Relaxed structures: CaPd6In6

One point defect at a time was put into CaPd6In6: Pd vacancy (site 1 of 2); Pd vacancy (site 2 of 2); Pd-on-In antisite (14-fold site). The perfect cell has 26 atoms. Its lattice was held, and the atoms relaxed.

CaPd6In6 (C2/m), relaxed in r2SCAN:
{"group": "C2/m", "cell": {"a": 10.686, "b": 9.742, "c": 5.61, "beta": 121.67}, "sites": [["Ca", "2a", 0, 0, 0], ["In", "4g", 0, 0.3409, 0], ["In", "4h", 0, 0.1769, 0.5], ["In", "4i", 0.1624, 0.5, 0.6618], ["Pd", "4e", 0.25, 0.25, 0], ["Pd", "4f", 0.25, 0.25, 0.5], ["Pd", "4i", 0.2403, 0, 0.7405]]}

CaPd6In6 (C2/m), relaxed in PBEsol:
{"group": "C2/m", "cell": {"a": 10.632, "b": 9.646, "c": 5.556, "beta": 121.51}, "sites": [["Ca", "2a", 0, 0, 0], ["In", "4g", 0, 0.3408, 0], ["In", "4h", 0, 0.1767, 0.5], ["In", "4i", 0.1632, 0.5, 0.6628], ["Pd", "4e", 0.25, 0.25, 0], ["Pd", "4f", 0.25, 0.25, 0.5], ["Pd", "4i", 0.2404, 0, 0.7405]]}

A neutral Pd vacancy (site 1 of 2) in CaPd6In6 (C2/m), 26-atom cell, relaxed in r2SCAN:
25
Lattice="-2.8049 4.5473 4.8712 2.8049 -4.5473 4.8712 5.6098 9.0947 0" pbc="T T T"
In 2.757 4.531 1.543
Pd 4.203 6.811 2.404
Pd 1.397 2.284 2.5
Pd 4.198 2.29 2.47
Pd 4.218 11.347 2.523
In 5.619 4.564 3.106
In -0.012 4.526 3.205
In 0.055 -0.011 3.335
In 2.803 -1.475 4.871
In 2.759 1.488 4.871
Pd 5.612 2.385 4.871
Ca 2.869 4.568 4.871
Ca 8.35 4.567 4.871
Pd 0.033 6.71 4.871
Pd 5.598 6.728 4.871
In 2.809 7.629 4.871
In 2.834 10.587 4.871
In 0.055 -0.011 6.407
In -0.012 4.526 6.537
In 5.619 4.564 6.636
Pd 1.397 2.284 7.242
Pd 4.218 11.347 7.219
Pd 4.198 2.29 7.272
Pd 4.203 6.811 7.338
In 2.757 4.531 8.2

A neutral Pd vacancy (site 1 of 2) in CaPd6In6 (C2/m), 26-atom cell, relaxed in PBEsol:
25
Lattice="-2.7781 4.5323 4.8232 2.7781 -4.5323 4.8232 5.5562 9.0647 0" pbc="T T T"
In 2.738 4.513 1.528
Pd 4.16 2.272 2.443
Pd 4.164 6.79 2.381
Pd 1.384 2.269 2.458
Pd 4.177 11.311 2.478
In 5.561 4.546 3.081
In -0.009 4.498 3.18
In 0.046 -0.003 3.304
In 2.778 -1.47 4.823
In 2.727 1.498 4.823
Pd 5.556 2.373 4.823
Ca 2.844 4.562 4.823
Ca 8.265 4.566 4.823
Pd 0.037 6.686 4.823
Pd 5.538 6.709 4.823
In 2.782 7.601 4.823
In 2.818 10.571 4.823
In 0.046 -0.003 6.342
In -0.009 4.498 6.466
In 5.561 4.546 6.566
Pd 1.384 2.269 7.188
Pd 4.16 2.272 7.203
Pd 4.177 11.311 7.168
Pd 4.164 6.79 7.265
In 2.738 4.513 8.119

A neutral Pd vacancy (site 2 of 2) in CaPd6In6 (C2/m), 26-atom cell, relaxed in r2SCAN:
25
Lattice="-2.8049 4.5473 4.8712 2.8049 -4.5473 4.8712 5.6098 9.0947 0" pbc="T T T"
In 2.743 4.515 1.587
Pd -1.333 2.275 2.402
Pd 1.409 6.815 2.447
Pd 4.207 6.821 2.436
Pd 4.138 2.273 2.469
In 5.594 4.545 3.102
In 0.04 4.516 3.167
In 0.062 0.032 3.284
Pd 0.093 2.339 4.835
In 2.789 -1.499 4.86
In 2.821 1.499 4.882
Pd 5.632 2.396 4.867
Ca 2.851 4.581 4.931
Pd 5.588 6.699 4.876
Pd -0.093 6.756 4.908
In 2.771 7.636 4.885
In 2.839 10.554 4.857
In 0.03 -0.01 6.389
In 5.626 4.549 6.64
In -0.04 4.579 6.576
Pd 1.402 2.274 7.307
Pd 4.207 6.821 7.307
Pd 4.201 11.375 7.295
In 2.775 4.557 8.225
Ca 5.564 9.061 9.682

A neutral Pd vacancy (site 2 of 2) in CaPd6In6 (C2/m), 26-atom cell, relaxed in PBEsol:
25
Lattice="-2.7781 4.5323 4.8232 2.7781 -4.5323 4.8232 5.5562 9.0647 0" pbc="T T T"
In 2.721 4.494 1.573
Pd 1.384 -2.259 2.411
Pd -1.33 2.269 2.382
Pd 4.108 2.263 2.441
Pd 1.394 6.791 2.412
Pd 4.167 6.799 2.412
In 0.044 4.497 3.126
In 5.539 4.531 3.081
In 0.057 0.038 3.25
In 2.775 -1.508 4.828
In 2.781 1.508 4.818
Pd 0.071 2.338 4.795
Pd 5.578 2.379 4.818
Pd 5.534 6.685 4.828
In 2.749 7.605 4.832
In 2.807 10.525 4.814
Ca 2.815 4.572 4.888
Pd -0.071 6.726 4.851
In 0.024 -0.005 6.327
In -0.044 4.568 6.52
In 5.573 4.534 6.565
Pd 1.389 2.266 7.235
Pd 4.167 6.799 7.235
In 2.754 4.538 8.143
Ca 5.519 9.025 9.581

A neutral Pd-on-In antisite (14-fold site) in CaPd6In6 (C2/m), 26-atom cell, relaxed in r2SCAN:
26
Lattice="-2.8049 4.5473 4.8712 2.8049 -4.5473 4.8712 5.6098 9.0947 0" pbc="T T T"
Ca 0 0 0.158
In 2.805 4.547 1.57
Pd 1.359 2.381 2.423
Pd 4.251 6.714 2.423
In 5.629 4.467 3.143
In -0.019 4.627 3.143
Pd 0 0 3.345
In 2.701 -1.477 4.767
In 2.685 1.489 4.793
In 2.925 7.606 4.793
In 2.908 10.572 4.767
Pd 5.646 2.366 4.889
Pd -0.033 2.513 4.864
Pd 5.643 6.581 4.864
Pd -0.036 6.729 4.889
Ca 2.805 4.547 5.023
In 0 0 6.228
In 5.759 4.53 6.756
In -0.149 4.565 6.756
Pd 1.413 -2.153 7.272
Pd 1.408 2.313 7.256
Pd 4.215 2.303 7.302
Pd 1.395 6.791 7.302
Pd 4.202 6.781 7.256
Pd 4.197 11.248 7.272
In 2.805 4.547 8.269

A neutral Pd-on-In antisite (14-fold site) in CaPd6In6 (C2/m), 26-atom cell, relaxed in PBEsol:
26
Lattice="-2.7781 4.5323 4.8232 2.7781 -4.5323 4.8232 5.5562 9.0647 0" pbc="T T T"
Ca 0 0 0.137
In 2.778 4.532 1.551
Pd 1.351 2.357 2.4
Pd 4.205 6.707 2.4
In 5.574 4.463 3.111
In -0.017 4.602 3.111
Pd 0 0 3.314
In 2.691 -1.478 4.741
In 2.866 10.543 4.741
In 2.682 1.49 4.76
Pd 5.581 2.359 4.836
Pd -0.024 2.483 4.813
Pd 5.58 6.582 4.813
Pd -0.025 6.705 4.836
In 2.874 7.574 4.76
Ca 2.778 4.532 4.955
In 0 0 6.173
In -0.145 4.546 6.672
In 5.701 4.519 6.672
Pd 1.401 -2.163 7.206
Pd 1.388 2.301 7.197
Pd 4.172 2.297 7.226
Pd 1.384 6.768 7.226
Pd 4.169 6.763 7.197
Pd 4.155 11.228 7.206
In 2.778 4.532 8.174
